Hexagonal Pd2Si3 from first principles

Pd2Si3 was modelled from Ni2Si3 (P63/mmc) by replacing Ni by Pd.

How was it computed?
We optimised the atoms and lattice with plane-wave r2SCAN in our DFT code, keeping the symmetry. For comparison we relaxed it with the hybrid HSE06 (our DFT code) and PBEsol (our DFT code).

Computing times, on virtual CPUs of a shared AMD EPYC server
Method | k-points | One run
r2SCAN (our DFT code) | 11×11×3 | 48 s on 1 CPU
PBEsol (our DFT code) | 11×11×3 | 25 s on 1 CPU
r2SCAN+rVV10 (our DFT code) | 11×11×3 | 34 s on 1 CPU
OFR2 (VASP) | 11×11×3 | not given
HSE06 (our DFT code) | 10×10×3 | 57 s on 6 CPUs
One run is the wall time to compute the 10-atom cell from scratch, at fixed geometry with those k-points, plus any analysis of its bands, orbitals and charges, which differs between methods.

HSE06 tends to make a metal's bands too wide and its moments too large, so a GGA is often nearer to measurement. The density of states is a broadened average over interpolated bands, and can be 20% or more from the value at the Fermi level itself.

Where are the atoms?
The crystal is hexagonal (P63/mmc). Its primitive cell in JSON:
{"lattice_angstrom": [[3.8577, 0.0, 0.0], [-1.9288, 3.3408, 0.0], [0.0, 0.0, 12.2174]], "species": ["Si", "Si", "Si", "Si", "Si", "Si", "Pd", "Pd", "Pd", "Pd"], "fractional": [[0.0, 0.0, 0.25], [0.0, 0.0, 0.75], [0.3333, 0.6667, 0.5577], [0.6667, 0.3333, 0.4423], [0.6667, 0.3333, 0.0577], [0.3333, 0.6667, 0.9423], [0.3333, 0.6667, 0.1411], [0.6667, 0.3333, 0.8589], [0.6667, 0.3333, 0.6411], [0.3333, 0.6667, 0.3589]]}

What does the calculation predict?
Property | r2SCAN | HSE06 | PBEsol
Formation energy (eV/atom) | −0.270 | −0.363 | −0.386
Volume per atom (Å³) | 15.75 | 15.59 | 15.56
Bulk modulus (GPa) | n/a | n/a | 153
Density of states at E_F (states/eV per atom) | 0.25 | 0.22 | 0.27

It has no band gap in r2SCAN, and the states at the Fermi level are mainly Si p and Pd d. It has none in HSE06 either.

What is known of its stability?
At 0 K, PBEsol finds an imaginary vibration in a supercell of 320 atoms, which may only come from too few k-points, though PBEsol in the program VASP finds no imaginary vibration at the zone centre.